Ba2NiPtO6 (P3m1)

This crystal was derived from BaNiO3 (P63mc) by replacing 50% of the Ni by Pt in an ordered pattern.

Method
We optimised the atoms and lattice with plane-wave PBEsol in Quantum ESPRESSO, keeping the symmetry. We then ran G0W0@PBEsol (VASP) and local-orbital PBEsol+U (SIESTA; U = 5 eV on Ni 3d) on the result.

Computing times, on virtual CPUs of a shared Intel Xeon server
Method | k-points | One run
PBEsol (Quantum ESPRESSO) | 5×5×5 | 3.4 min on 2 CPUs
PBEsol+U (SIESTA) | 5×5×5 | not given
r2SCAN (VASP) | 5×5×5 | not given
LMBJ (VASP) | 5×5×5 | not given
revM06 (VASP) | 3×3×3 | not given
HSE06 (VASP) | 3×3×3 | not given
G0W0@PBEsol (VASP) | 4×4×4 | not given
evGW0@r2SCAN (VASP) | 4×4×4 | not given
PBEsol+DMFT (w2dynamics) | 8×8×8 | not given
One run is the wall time to compute the 10-atom cell from scratch, at fixed geometry with those k-points, plus any analysis of its bands, orbitals and charges, which differs between methods. Semilocal runs correct the energies, forces and stresses of revM06 (VASP) and HSE06 (VASP) for a coarse k-mesh, and a single run's time leaves them out. DMFT's k-points and times are for primitive cells, which can have fewer atoms, and one run covers its bands and all the iterations of its loop.

The G0W0@PBEsol k-mesh misses a band edge, which was reached by a step of 0.12 eV along the PBEsol bands. The properties listed below are for a state with no moment on Ni. Spin-orbit coupling is left out of the properties listed below, though the crystal holds Pt.

Properties
Property | Method and value
Band gap (eV) | PBEsol gives 0.78, G0W0@PBEsol gives 2.23, PBEsol+U gives 1.05
Formation energy (eV/atom) | PBEsol gives −1.691
Volume per atom (Å³) | PBEsol gives 14.10
Harmonic-mean electron mass (m_e) | PBEsol gives 1.871

In PBEsol the gap is indirect; the conduction edge is mainly Ni d and O p. In VASP, PBEsol gives a harmonic-mean electron mass of 2.099 m_e. The self-consistent evGW0@r2SCAN in the program VASP gives a band gap of 3.05 eV. revM06 typically makes a semiconductor's gap 1.3 eV too wide. The hybrid revM06 in the program VASP disagrees on the band gap, giving 4.46 eV. LMBJ in the program VASP disagrees on the harmonic-mean electron mass, giving 2.861 m_e. Dynamical mean-field theory (PBEsol+DMFT in w2dynamics; U = 8.9 eV and J = 0.93 eV on Ni d; a static U of 8 eV on O p) describes the paramagnet at 600 K. Such results depend on U and J, and a gap is typically 0.6 eV off. The paramagnet is an insulator, whose states are 6% Ni d just below the gap and 42% just above. It has a gap of about 0.6 eV and no large unscreened d moment.

Stability
r2SCAN in the program VASP and the machine-learned potential MACE-MPA-0 relax the crystal into a higher symmetry, or very nearly so. Its PBEsol energy of mixing from BaNiO3 and BaPtO3 in the P63mc structure is +5 meV/atom.

Structure
The crystal is trigonal, P3m1 (No. 156), with a = 5.624 Å, c = 5.146 Å. Its sites are O 3d (0.1505, 0.3011, 0.502), 3d (0.3008, 0.1504, 0.965); Pt 1a (0, 0, 0.235); Ni 1a (0, 0, 0.734); Ba 1b (1/3, 2/3, 0.993), 1c (2/3, 1/3, 0.551).